Relaxed structures: LuTaO4

A uniaxial stress strained LuTaO4 along [010]. Positive strain is tensile. The atoms and the rest of the lattice relaxed, so that the only stress is the imposed one.

LuTaO4 (P2/c), +0.5% uniaxial strain along [010], relaxed in r2SCAN (VASP):
{"group": "P2/c", "cell": {"a": 5.063, "b": 5.45, "c": 5.245, "beta": 96.04}, "sites": [["Lu", "2e", 0, 0.2309, 0.75], ["O", "4g", 0.2476, 0.0833, 0.0956], ["O", "4g", 0.267, 0.433, 0.4995], ["Ta", "2f", 0.5, 0.3037, 0.25]]}

LuTaO4 (P2/c), +0.5% uniaxial strain along [010], relaxed in PBEsol (VASP):
{"group": "P2/c", "cell": {"a": 5.051, "b": 5.413, "c": 5.224, "beta": 96.31}, "sites": [["Lu", "2e", 0, 0.2317, 0.75], ["O", "4g", 0.2468, 0.0803, 0.0956], ["O", "4g", 0.2656, 0.4355, 0.4975], ["Ta", "2f", 0.5, 0.3038, 0.25]]}

LuTaO4 (P2/c), +1% uniaxial strain along [010], relaxed in r2SCAN (VASP):
{"group": "P2/c", "cell": {"a": 5.059, "b": 5.477, "c": 5.24, "beta": 95.91}, "sites": [["Lu", "2e", 0, 0.2283, 0.75], ["O", "4g", 0.2472, 0.0856, 0.0963], ["O", "4g", 0.2682, 0.4309, 0.5032], ["Ta", "2f", 0.5, 0.3052, 0.25]]}

LuTaO4 (P2/c), +1.5% uniaxial strain along [010], relaxed in r2SCAN (VASP):
{"group": "P2/c", "cell": {"a": 5.054, "b": 5.504, "c": 5.235, "beta": 95.78}, "sites": [["Lu", "2e", 0, 0.2268, 0.75], ["O", "4g", 0.2468, 0.0877, 0.0968], ["O", "4g", 0.2692, 0.4291, 0.5063], ["Ta", "2f", 0.5, 0.3062, 0.25]]}

LuTaO4 (P2/c), +1.5% uniaxial strain along [010], relaxed in PBEsol (VASP):
{"group": "P2/c", "cell": {"a": 5.042, "b": 5.467, "c": 5.214, "beta": 96.1}, "sites": [["Lu", "2e", 0, 0.229, 0.75], ["O", "4g", 0.2462, 0.0843, 0.0964], ["O", "4g", 0.2673, 0.4322, 0.5031], ["Ta", "2f", 0.5, 0.3057, 0.25]]}

LuTaO4 (P2/c), +1.5% uniaxial strain along [010], other dimensions held, relaxed in r2SCAN (VASP):
{"group": "P2/c", "cell": {"a": 5.068, "b": 5.504, "c": 5.251, "beta": 96.13}, "sites": [["Lu", "2e", 0, 0.2266, 0.75], ["O", "4g", 0.2464, 0.0882, 0.0979], ["O", "4g", 0.2698, 0.4285, 0.5064], ["Ta", "2f", 0.5, 0.3073, 0.25]]}

LuTaO4 (P2/c), +1.5% uniaxial strain along [010], other dimensions held, relaxed in PBEsol (VASP):
{"group": "P2/c", "cell": {"a": 5.057, "b": 5.467, "c": 5.23, "beta": 96.4}, "sites": [["Lu", "2e", 0, 0.2287, 0.75], ["O", "4g", 0.2458, 0.0849, 0.0975], ["O", "4g", 0.2679, 0.4315, 0.5034], ["Ta", "2f", 0.5, 0.3068, 0.25]]}
